Relaxed structures: ZrVN2

A uniaxial stress strained ZrVN2 along [110]. Positive strain is tensile. Indices refer to the conventional cell of the ordered crystal (P4/mmm). On the cubic axes of the simpler crystal in which V and Zr aren't told apart, [110] is of the type <100>. The atoms and the rest of the lattice relaxed, so that the only stress is the imposed one.

ZrVN2 (P4/mmm), +0.75% uniaxial strain along [110], spin-polarized, relaxed in PBEsol (GPAW):
{"group": "Cmmm", "cell": {"a": 4.353, "b": 4.392, "c": 4.359}, "sites": [["N", "2b", 0, 0.5, 0], ["N", "2d", 0, 0, 0.5], ["V", "2a", 0, 0, 0], ["Zr", "2c", 0, 0.5, 0.5]]}

ZrVN2 (P4/mmm), +1.5% uniaxial strain along [110], spin-polarized, relaxed in PBEsol (GPAW):
{"group": "Cmmm", "cell": {"a": 4.347, "b": 4.425, "c": 4.354}, "sites": [["N", "2b", 0, 0.5, 0], ["N", "2d", 0, 0, 0.5], ["V", "2a", 0, 0, 0], ["Zr", "2c", 0, 0.5, 0.5]]}

ZrVN2 (P4/mmm), +2.25% uniaxial strain along [110], spin-polarized, relaxed in PBEsol (GPAW):
{"group": "Cmmm", "cell": {"a": 4.341, "b": 4.458, "c": 4.351}, "sites": [["N", "2b", 0, 0.5, 0], ["N", "2d", 0, 0, 0.5], ["V", "2a", 0, 0, 0], ["Zr", "2c", 0, 0.5, 0.5]]}

ZrVN2 (P4/mmm), +2.25% uniaxial strain along [110], other dimensions held, spin-polarized, relaxed in PBEsol (GPAW):
{"group": "Cmmm", "cell": {"a": 4.36, "b": 4.458, "c": 4.363}, "sites": [["N", "2b", 0, 0.5, 0], ["N", "2d", 0, 0, 0.5], ["V", "2a", 0, 0, 0], ["Zr", "2c", 0, 0.5, 0.5]]}
